Relaxed structures: HfZrNb2N4

The amount of F in HfZrNb2N4 was varied, by putting it in place of one N atom (next to 2 Hf, 3 Nb and 1 Zr) in cells of 48, 32 and 16 atoms. In each cell the atoms and the lattice relaxed.

HfZrNb2N4 (C2/m), relaxed in PBEsol:
{"group": "C2/m", "cell": {"a": 10.422, "b": 3.156, "c": 5.457, "beta": 99.49}, "sites": [["Hf", "2c", 0, 0, 0.5], ["N", "4i", 0.1207, 0, 0.8642], ["N", "4i", 0.1294, 0.5, 0.3823], ["Nb", "4i", 0.2487, 0, 0.2263], ["Zr", "2b", 0, 0.5, 0]]}

HfZrNb2N4 (C2/m), relaxed in HSE06:
{"group": "C2/m", "cell": {"a": 10.457, "b": 3.162, "c": 5.473, "beta": 99.37}, "sites": [["Hf", "2c", 0, 0, 0.5], ["N", "4i", 0.1182, 0, 0.8632], ["N", "4i", 0.1278, 0.5, 0.3802], ["Nb", "4i", 0.249, 0, 0.2209], ["Zr", "2b", 0, 0.5, 0]]}

F substituting for N (next to 2 Hf, 3 Nb and 1 Zr) in HfZrNb2N4 (C2/m), 4.17% F, relaxed in r2SCAN:
48
Lattice="4.3448 4.7825 5.4638 4.3432 -4.7795 5.4624 6.2015 -4.7808 -5.4065" pbc="T T T"
N 7.2 -3.172 -3.303
Hf 5.78 -4.781 -2.7
N 4.277 -3.202 -2.062
Nb 2.876 -1.566 -1.206
Nb 8.015 -6.518 -1.111
Nb 8.016 -3.043 -1.112
N 6.719 -4.781 -0.758
N 6.611 -1.533 -0.688
Zr 5.277 -3.221 -0.005
Zr 5.204 0.002 0.038
Zr 10.526 -7.941 0.067
Zr 10.53 -1.619 0.069
N 9.147 -6.331 0.768
N 9.148 -3.225 0.768
N 3.883 -1.587 0.813
N 9.176 0.001 0.789
Nb 2.32 0.001 1.125
Nb 7.648 -4.778 1.243
Nb 7.709 -1.571 1.253
N 11.548 -4.781 2.149
N 6.273 -3.215 2.113
N 6.237 0.001 2.117
N 11.546 -1.603 2.162
Hf 4.966 -1.712 2.697
Hf 4.967 1.716 2.698
Hf 10.048 -6.374 2.776
Hf 10.051 -3.184 2.776
N 8.623 -4.778 3.403
N 3.365 -3.136 3.376
N 8.621 -1.578 3.401
F 3.482 0.002 3.376
Nb 12.481 -4.781 4.27
Nb 7.22 -3.212 4.256
Nb 7.177 0.002 4.295
N 5.692 -4.778 4.7
N 5.733 -1.614 4.705
N 5.734 1.617 4.705
N 10.956 -3.246 4.774
Zr 9.619 -1.559 5.458
Zr 4.468 0.001 5.583
N 8.211 0.004 6.242
N 8.226 -3.193 6.278
Nb 12.053 -3.205 6.718
Nb 6.749 -1.628 6.688
Nb 6.746 1.633 6.691
N 10.618 -1.56 7.577
Hf 9.091 0.003 8.225
N 7.71 -1.642 8.839

F substituting for N (next to 2 Hf, 3 Nb and 1 Zr) in HfZrNb2N4 (C2/m), 4.17% F, relaxed in PBEsol:
48
Lattice="4.2926 4.7507 5.4095 4.2915 -4.7482 5.4082 6.1622 -4.7494 -5.3803" pbc="T T T"
N 7.168 -3.161 -3.293
Hf 5.734 -4.75 -2.694
N 4.225 -3.184 -2.06
Nb 7.944 -6.469 -1.156
Nb 7.945 -3.03 -1.155
Nb 2.858 -1.563 -1.233
N 6.662 -4.75 -0.74
N 6.582 -1.53 -0.686
Zr 10.441 -7.888 0.039
Zr 5.217 -3.191 -0.017
Zr 10.442 -1.61 0.04
Zr 5.174 0.001 0.022
N 9.041 -6.303 0.726
N 9.043 -3.192 0.728
N 9.073 0.001 0.744
N 3.825 -1.568 0.783
Nb 2.287 0.002 1.127
Nb 7.59 -4.746 1.235
Nb 7.634 -1.562 1.257
N 11.459 -4.749 2.101
N 6.234 -3.2 2.073
N 11.462 -1.583 2.116
N 6.202 0.001 2.087
Hf 9.961 -6.335 2.726
Hf 9.964 -3.161 2.726
Hf 4.913 -1.699 2.668
Hf 4.913 1.701 2.669
N 8.526 -4.747 3.349
N 3.309 -3.116 3.341
F 3.453 0 3.316
N 8.517 -1.566 3.35
Nb 12.366 -4.749 4.18
Nb 7.15 -3.183 4.176
Nb 7.112 0.003 4.216
N 5.654 -4.748 4.664
N 10.874 -3.217 4.722
N 5.689 -1.593 4.673
N 5.689 1.595 4.674
Zr 9.508 -1.557 5.393
Zr 4.386 0.001 5.526
N 8.118 -3.18 6.193
N 8.106 0.003 6.163
Nb 6.672 -1.615 6.646
Nb 6.669 1.619 6.649
Nb 11.925 -3.183 6.667
N 10.526 -1.545 7.482
Hf 9.004 0.002 8.139
N 7.601 -1.631 8.749

F substituting for N (next to 2 Hf, 3 Nb and 1 Zr) in HfZrNb2N4 (C2/m), 4.17% F, relaxed in HSE06:
48
Lattice="4.3162 4.7627 5.4318 4.3153 -4.7609 5.431 6.1775 -4.7617 -5.3876" pbc="T T T"
N 7.171 -3.154 -3.304
Hf 5.758 -4.763 -2.699
N 4.252 -3.193 -2.046
Nb 2.855 -1.548 -1.204
Nb 7.967 -6.484 -1.114
Nb 7.969 -3.038 -1.113
N 6.676 -4.762 -0.757
N 6.575 -1.532 -0.677
Zr 5.253 -3.213 -0.011
Zr 5.185 0.002 0.035
Zr 10.472 -7.907 0.055
Zr 10.475 -1.615 0.056
N 9.099 -6.314 0.745
N 9.1 -3.207 0.746
N 3.869 -1.583 0.789
N 9.137 0 0.758
Nb 2.314 0.001 1.12
Nb 7.62 -4.76 1.22
Nb 7.671 -1.556 1.239
N 11.495 -4.762 2.11
N 6.246 -3.207 2.087
N 11.489 -1.603 2.128
N 6.211 0 2.099
Hf 4.938 -1.704 2.682
Hf 4.939 1.707 2.683
Hf 9.992 -6.347 2.755
Hf 9.996 -3.174 2.755
F 3.484 0.004 3.343
N 8.573 -4.76 3.386
N 3.339 -3.121 3.363
N 8.567 -1.569 3.385
Nb 12.407 -4.763 4.231
Nb 7.171 -3.213 4.227
Nb 7.123 0.001 4.274
N 5.648 -4.76 4.686
N 5.701 -1.615 4.685
N 5.701 1.615 4.686
N 10.893 -3.229 4.753
Zr 9.567 -1.549 5.421
Zr 4.438 0 5.547
N 8.184 -3.178 6.222
N 8.161 0.003 6.195
Nb 6.714 -1.627 6.644
Nb 6.711 1.631 6.647
Nb 11.988 -3.203 6.672
N 10.563 -1.551 7.52
Hf 9.034 0.002 8.178
N 7.656 -1.64 8.793

F substituting for N (next to 2 Hf, 3 Nb and 1 Zr) in HfZrNb2N4 (C2/m), 6.25% F, relaxed in r2SCAN:
32
Lattice="5.2915 -4.7835 0.024 4.3501 1.59 5.4649 -6.2305 -1.5963 5.4248" pbc="T T T"
Nb 2.412 -3.225 1.241
N 1.008 -1.623 2.11
Hf -0.442 -0.019 2.746
N 3.375 -3.152 3.358
N -1.956 -1.578 3.366
F 3.535 0.026 3.382
Nb 1.976 -4.686 4.228
Nb 7.12 -3.037 4.331
Nb 1.782 -1.745 4.269
N -4.783 -1.59 4.648
N 0.374 -3.225 4.714
N 5.661 -1.571 4.735
N 0.467 0.004 4.703
Zr -0.958 -4.795 5.421
Zr 4.307 -3.204 5.431
Zr -0.984 -1.589 5.45
Zr 4.413 -0.001 5.6
N -2.382 -3.17 6.244
N 8.274 -3.174 6.213
N 2.921 -1.614 6.17
N 2.966 -4.821 6.282
Nb -3.941 -1.543 6.568
Nb 1.51 0.038 6.643
Nb 1.482 -3.274 6.668
N 5.34 -3.135 7.546
N 0.039 -1.623 7.524
N 0.077 -4.801 7.566
Hf -1.293 -3.315 8.091
Hf 4.093 -4.68 8.158
Hf 3.79 -1.572 8.185
N 2.448 -3.265 8.804
Nb 1.005 -1.682 9.671

F substituting for N (next to 2 Hf, 3 Nb and 1 Zr) in HfZrNb2N4 (C2/m), 6.25% F, relaxed in PBEsol:
32
Lattice="5.2427 -4.7527 0.0084 4.2953 1.5811 5.4105 -6.1893 -1.5866 5.4002" pbc="T T T"
Nb 2.382 -3.197 1.262
N 1.016 -1.598 2.09
Hf -0.452 -0.018 2.725
N 3.319 -3.135 3.327
N -1.969 -1.569 3.346
F 3.489 0.018 3.314
Nb 1.939 -4.676 4.166
Nb 7.036 -3.023 4.243
Nb 1.756 -1.733 4.21
N -4.757 -1.583 4.643
N 0.385 -3.206 4.697
N 5.629 -1.551 4.7
N 0.477 -0.002 4.683
Zr -0.968 -4.764 5.383
Zr 4.271 -3.175 5.378
Zr -0.985 -1.579 5.408
Zr 4.339 -0.008 5.542
N 8.149 -3.158 6.126
N 2.862 -1.602 6.099
N 2.899 -4.779 6.199
N -2.389 -3.155 6.181
Nb -3.914 -1.551 6.535
Nb 1.467 0.025 6.634
Nb 1.446 -3.227 6.651
N 0.073 -4.786 7.495
N 5.287 -3.117 7.475
N 0.036 -1.607 7.469
Hf -1.3 -3.293 8.039
Hf 4.012 -4.647 8.08
Hf 3.75 -1.562 8.112
N 2.381 -3.228 8.735
Nb 0.964 -1.647 9.563

F substituting for N (next to 2 Hf, 3 Nb and 1 Zr) in HfZrNb2N4 (C2/m), 6.25% F, relaxed in HSE06:
32
Lattice="5.2617 -4.7711 0.015 4.3147 1.584 5.4322 -6.2055 -1.5933 5.4135" pbc="T T T"
Nb 2.402 -3.239 1.233
N 1.003 -1.622 2.083
Hf -0.429 -0.017 2.735
N 3.347 -3.156 3.343
N -1.952 -1.569 3.365
F 3.557 0.041 3.351
Nb 1.94 -4.662 4.208
Nb 1.748 -1.735 4.234
Nb 7.063 -3.034 4.294
N 0.352 -3.213 4.712
N -4.762 -1.585 4.654
N 5.614 -1.58 4.724
N 0.437 0.005 4.706
Zr -0.963 -4.787 5.399
Zr 4.267 -3.191 5.396
Zr -0.991 -1.59 5.425
Zr 4.373 -0.01 5.57
N 2.875 -1.618 6.132
N 2.956 -4.8 6.225
N -2.381 -3.176 6.211
N 8.23 -3.164 6.154
Nb -3.909 -1.516 6.549
Nb 1.457 -3.293 6.642
Nb 1.496 0.06 6.617
N 0.054 -4.788 7.528
N 5.294 -3.122 7.495
N 0.03 -1.624 7.475
Hf 4.064 -4.672 8.124
Hf -1.305 -3.304 8.068
Hf 3.749 -1.576 8.144
N 2.411 -3.266 8.768
Nb 0.962 -1.689 9.63

F substituting for N (next to 2 Hf, 3 Nb and 1 Zr) in HfZrNb2N4 (C2/m), 12.5% F, relaxed in r2SCAN (doubtful):
16
Lattice="5.2857 -1.5914 -0.0112 -0.9727 3.1836 5.4869 -0.9854 -3.2236 5.5081" pbc="T T T"
N 3.873 -1.544 0.771
N 1.057 -1.571 2.136
Hf -0.332 -0.108 2.719
F 3.525 0.045 3.275
Nb 1.773 -1.774 4.297
Nb 1.803 1.721 4.292
N 0.434 0.006 4.72
Zr 4.296 -3.194 5.488
Zr -0.982 1.542 5.612
N 2.823 -1.669 6.265
Nb 1.33 -3.261 6.635
Nb 1.391 0.032 6.746
N -0.01 -1.643 7.635
Hf -1.336 0.074 8.155
N 2.376 -0.035 8.9
N -0.685 -0.082 10.234

F substituting for N (next to 2 Hf, 3 Nb and 1 Zr) in HfZrNb2N4 (C2/m), 12.5% F, relaxed in PBEsol:
16
Lattice="5.2506 -1.5864 -0.0278 -0.9853 3.1676 5.4413 -0.9925 -3.2011 5.4597" pbc="T T T"
N 3.822 -1.543 0.743
N 1.037 -1.584 2.076
Hf -0.328 -0.105 2.705
F 3.536 0.026 3.218
Nb 1.745 -1.736 4.225
Nb 1.756 1.69 4.222
N 0.411 -0.001 4.723
Zr 4.235 -3.185 5.425
Zr -1.003 1.548 5.544
N 2.783 -1.646 6.186
Nb 1.292 -3.228 6.606
Nb 1.378 0.023 6.705
N -0.016 -1.618 7.55
Hf -1.36 0.077 8.106
N 2.317 -0.032 8.806
N -0.673 -0.057 10.171

F substituting for N (next to 2 Hf, 3 Nb and 1 Zr) in HfZrNb2N4 (C2/m), 12.5% F, relaxed in HSE06 (doubtful: this method may have relaxed the cell to another structure than the given one):
16
Lattice="5.2955 -1.579 -0.0588 -1.0183 3.1775 5.4548 -1.0378 -3.2015 5.4655" pbc="T T T"
N 3.891 -1.519 0.754
Nb 2.316 -0.087 1.142
Hf -0.269 -0.083 2.745
F 3.677 0.017 3.143
Nb 1.699 -1.709 4.215
Nb 1.73 1.667 4.249
N 0.306 0.013 4.804
Zr 4.2 -3.182 5.381
Zr 4.169 0.001 5.465
N 2.763 -1.646 6.202
Nb 1.396 0.085 6.674
N -0.069 -1.591 7.514
N -0.034 1.565 7.457
Hf -1.399 0.083 8.139
N 2.319 -0.006 8.781
N -0.76 -0.054 10.218
